Triclinic HfTi2Si3O12 from first principles

HfTi2Si3O12 was built from TiSiO4 (P2; itself made from SiO2 by substitution) by replacing 33.3% of the Ti by Hf in an ordered pattern.

How was it computed?
The geometry is from PBEsol (VASP, 520 eV cutoff). Single-point runs followed with the hybrid r2SCAN0 (VASP). Values from the machine-learned potential MACE-MPA-0 follow a separate relaxation.

Computing times, on virtual CPUs of a shared server
Method | k-points | One run
PBEsol (VASP) | 4×4×2 | not given
r2SCAN (Quantum ESPRESSO) | 4×4×2 | 9.5 min on 16 CPUs
r2SCAN0 (VASP) | 2×2×1 | not given
MACE-MPA-0 | n/a | under 1 s on 1 CPU
One run is the wall time to compute the 18-atom cell from scratch, at fixed geometry with those k-points, plus any analysis of its bands, orbitals and charges, which differs between methods.

Where are the atoms?
The crystal is triclinic (P1). Its primitive cell in extended XYZ format, in Å:
18
Lattice="5.8595 -0.0877 0.0231 -0.0801 5.4218 -0.0903 0.0362 -0.1567 9.2674" pbc="T T T"
O 5.805 0.379 7.64
O 4.209 0.743 5.544
O 1.921 4.323 5.685
O 3.355 1.435 7.95
O 1.776 3.45 8.722
O 5.284 2.84 6.768
O 0.313 2.633 2.526
O 4.141 3.304 0.561
O 2.213 1.504 1.041
O 3.836 4.075 3.384
O 1.971 0.849 3.591
O 0.128 0.059 1.839
Si 4.675 1.35 6.984
Si 2.879 2.364 9.211
Si 1.152 1.264 2.248
Hf 0.775 4.198 7.235
Ti 5.022 3.84 2.055
Ti 2.943 5.196 4.498

What does the calculation predict?
Property | Method and value
Band gap (eV) | PBEsol gives 4.15, r2SCAN0 gives 7.03
Formation energy (eV/atom) | PBEsol gives −3.003, MACE-MPA-0 gives −3.104
Volume per atom (Å³) | PBEsol gives 16.35, MACE-MPA-0 gives 16.97
Bulk modulus (GPa) | MACE-MPA-0 gives 24

In PBEsol the gap is nearly direct; the valence edge is mainly O p; the conduction edge is mainly Ti d.

What is known of its stability?
At 0 K, MACE-MPA-0 finds no imaginary vibration in a supercell of 72 atoms.